Relaxed structures: CdMnSeTe

Biaxial strain was applied to CdMnSeTe in the (001) plane. Positive strain is tensile. Indices refer to the conventional cell of the ordered crystal (Cm). The atoms and the rest of the lattice relaxed, so that the only stress is the imposed one.

CdMnSeTe (Cm), -0.5% biaxial strain in the (001) plane, spin-polarized, relaxed in PBEsol (VASP):
{"group": "Cm", "cell": {"a": 18.739, "b": 4.354, "c": 8.722, "beta": 102.5}, "sites": [["Cd", "2a", 0.0062, 0, 0.9895], ["Cd", "2a", 0.1761, 0.5, 0.3336], ["Cd", "2a", 0.3252, 0, 0.6626], ["Mn", "2a", 0.0037, 0, 0.5235], ["Mn", "2a", 0.1664, 0.5, 0.8349], ["Mn", "2a", 0.323, 0, 0.1627], ["Se", "2a", 0.0926, 0, 0.7872], ["Se", "2a", 0.2434, 0.5, 0.6334], ["Se", "2a", 0.2515, 0.5, 0.1091], ["Te", "2a", 0.0828, 0, 0.3014], ["Te", "2a", 0.4126, 0, 0.9625], ["Te", "2a", 0.4166, 0, 0.4494]]}

CdMnSeTe (Cm), -1% biaxial strain in the (001) plane, spin-polarized, relaxed in PBEsol (VASP):
{"group": "Cm", "cell": {"a": 18.645, "b": 4.333, "c": 8.766, "beta": 102.42}, "sites": [["Cd", "2a", 0.0068, 0, 0.9903], ["Cd", "2a", 0.1766, 0.5, 0.3343], ["Cd", "2a", 0.3256, 0, 0.6631], ["Mn", "2a", 0.004, 0, 0.5237], ["Mn", "2a", 0.1667, 0.5, 0.8352], ["Mn", "2a", 0.3232, 0, 0.1629], ["Se", "2a", 0.0923, 0, 0.7868], ["Se", "2a", 0.243, 0.5, 0.633], ["Se", "2a", 0.2511, 0.5, 0.1087], ["Te", "2a", 0.0824, 0, 0.3011], ["Te", "2a", 0.4122, 0, 0.9621], ["Te", "2a", 0.4162, 0, 0.4488]]}

CdMnSeTe (Cm), -1.5% biaxial strain in the (001) plane, spin-polarized, relaxed in PBEsol (VASP):
{"group": "Cm", "cell": {"a": 18.55, "b": 4.311, "c": 8.811, "beta": 102.37}, "sites": [["Cd", "2a", 0.0073, 0, 0.9911], ["Cd", "2a", 0.1772, 0.5, 0.3349], ["Cd", "2a", 0.326, 0, 0.6635], ["Mn", "2a", 0.0043, 0, 0.5238], ["Mn", "2a", 0.167, 0.5, 0.8355], ["Mn", "2a", 0.3234, 0, 0.1632], ["Se", "2a", 0.092, 0, 0.7864], ["Se", "2a", 0.2426, 0.5, 0.6325], ["Se", "2a", 0.2506, 0.5, 0.1084], ["Te", "2a", 0.082, 0, 0.3007], ["Te", "2a", 0.4118, 0, 0.9617], ["Te", "2a", 0.4158, 0, 0.4482]]}

CdMnSeTe (Cm), -1.5% biaxial strain in the (001) plane, other dimensions held, spin-polarized, relaxed in PBEsol (VASP):
{"group": "Cm", "cell": {"a": 18.55, "b": 4.311, "c": 8.673, "beta": 102.4}, "sites": [["Cd", "2a", 0.0068, 0, 0.9898], ["Cd", "2a", 0.1767, 0.5, 0.3336], ["Cd", "2a", 0.3255, 0, 0.663], ["Mn", "2a", 0.0036, 0, 0.5243], ["Mn", "2a", 0.1663, 0.5, 0.8352], ["Mn", "2a", 0.3227, 0, 0.1632], ["Se", "2a", 0.0928, 0, 0.7866], ["Se", "2a", 0.2431, 0.5, 0.6333], ["Se", "2a", 0.2513, 0.5, 0.1079], ["Te", "2a", 0.0825, 0, 0.3018], ["Te", "2a", 0.4124, 0, 0.963], ["Te", "2a", 0.4164, 0, 0.4483]]}
